Monoclinic PbSnHgSe3 from first principles

The starting structure is a calculated one from the Alexandria database (agm005033049).

How was it computed?
We optimised the atoms and lattice with plane-wave HSE06 in VASP, keeping the symmetry. For comparison we relaxed it with r2SCAN (VASP) and the machine-learned potential SevenNet-0.

Computing times, on virtual CPUs of a shared Intel Xeon server
Method | k-points | One run
HSE06 (VASP) | 2×4×2 | 7.4 min on 16 CPUs
r2SCAN (VASP) | 3×6×3 | 3.8 min on 6 CPUs
mBJ (VASP) | 3×6×3 | 7.1 min on 1 CPU
PBE0 (VASP) | 2×3×2 | 4.3 min on 12 CPUs
SevenNet-0 | n/a | under 1 s on 1 CPU
One run is the wall time to compute the 12-atom cell from scratch, at fixed geometry with those k-points, plus any analysis of its bands, orbitals and charges, which differs between methods. Semilocal runs correct the energies, forces and stresses of HSE06 (VASP) for a coarse k-mesh, and a single run's time leaves them out.

A machine-learned potential finds that this structure, once disturbed, distorts and gains at least 25 meV per atom. Spin-orbit coupling is left out of the properties listed below, though the crystal holds Hg and Pb. The HSE06 k-mesh is coarse, which can put its gap about 0.05 eV off.

Where are the atoms?
The crystal is monoclinic (P21/m). Its primitive cell in POSCAR format:
PbSnHgSe3
1.0
8.7893 0 0.2327
0 4.2629 0
-0.986 0 9.7531
Se Sn Hg Pb
6 2 2 2
Direct
0.1152 0.75 0.8717
0.8848 0.25 0.1283
0.6097 0.75 0.8689
0.3903 0.25 0.1311
0.7897 0.75 0.5321
0.2103 0.25 0.4679
0.6523 0.75 0.1441
0.3477 0.25 0.8559
0.1143 0.75 0.5944
0.8857 0.25 0.4056
0.1651 0.75 0.1784
0.8349 0.25 0.8216

What is known of its stability?
At 0 K, SevenNet-0 finds it unstable against strain.

What does the calculation predict?
Band gap (eV): HSE06 gives 1.12, r2SCAN gives 0.75
Formation energy (eV/atom): HSE06 gives −0.359, r2SCAN gives −0.368, SevenNet-0 gives −0.344
Volume per atom (Å³): HSE06 gives 30.53, r2SCAN gives 30.32, SevenNet-0 gives 31.16
Harmonic-mean electron mass (m_e): r2SCAN gives 0.240
Harmonic-mean hole mass (m_e): r2SCAN gives 0.41

In HSE06 the gap is indirect. SOGGA typically makes a semiconductor's gap 1.2 eV too narrow. SOGGA in the program VASP disagrees on the band gap, giving 0.19 eV. PBEsol in the program GPAW disagrees on the band gap, giving 0.22 eV.